Orthorhombic Al6AsS4 from first principles

Al6AsS4 was built from Sc6AsS4 (Cmcm) by replacing Sc by Al.

Structure relaxed by PBEsol in a DFT program. Also run on that structure: the hybrid HSE06. Relaxed separately: r2SCAN.

Computing times, on virtual CPUs of a shared AMD EPYC server
Method | k-points | One run
PBEsol | 9×9×2 | 1.7 min on 1 CPU
r2SCAN | 9×9×2 | 40 s on 2 CPUs
HSE06 | 9×9×2 | 59 s on 12 CPUs
One run is the wall time to compute the 22-atom cell from scratch, at fixed geometry with those k-points, plus any analysis of its bands, orbitals and charges, which differs between methods.

An atom moved by 2.5 Å as the cell relaxed, so its bonds may not be those that it was built with. The cell's proportions changed by 31% as it relaxed. A machine-learned potential finds that this structure, once disturbed, distorts and gains at least 79 meV per atom. The formation energy's elemental references include the S8 molecule. HSE06 tends to make a metal's bands too wide and its moments too large, so a GGA is often nearer to measurement. The density of states is a broadened average over interpolated bands, and can be 20% or more from the value at the Fermi level itself.

{"space_group": "Cmcm (No. 63)", "abc_angstrom": [3.337, 11.243, 21.876], "angles": [90, 90, 90], "sites": [["S", "8f", 0, 0.0824, 0.6011], ["S", "8f", 0, 0.6416, 0.0293], ["Al", "4a", 0, 0, 0], ["Al", "4c", 0, 0.0528, 0.25], ["Al", "8f", 0, 0.2823, 0.0762], ["Al", "8f", 0, 0.732, 0.1842], ["As", "4c", 0, 0.3698, 0.25]]}

At 0 K, PBEsol finds it unstable, with imaginary vibration at the zone centre (down to 43i cm⁻¹).

Property | PBEsol | HSE06 | r2SCAN
Formation energy (eV/atom) | −0.447 | n/a | −0.475
Volume per atom (Å³) | 18.66 | n/a | 19.13
Density of states within 0.4 eV of E_F (states/eV per atom) | 0.24 | 0.18 | 0.21
Highest phonon at Γ (cm⁻¹) | 421 | n/a | 433

It has no band gap in PBEsol. It has none in HSE06 either. The machine-learned potential SevenNet-l3i5 has no result, as it relaxes the crystal to another structure.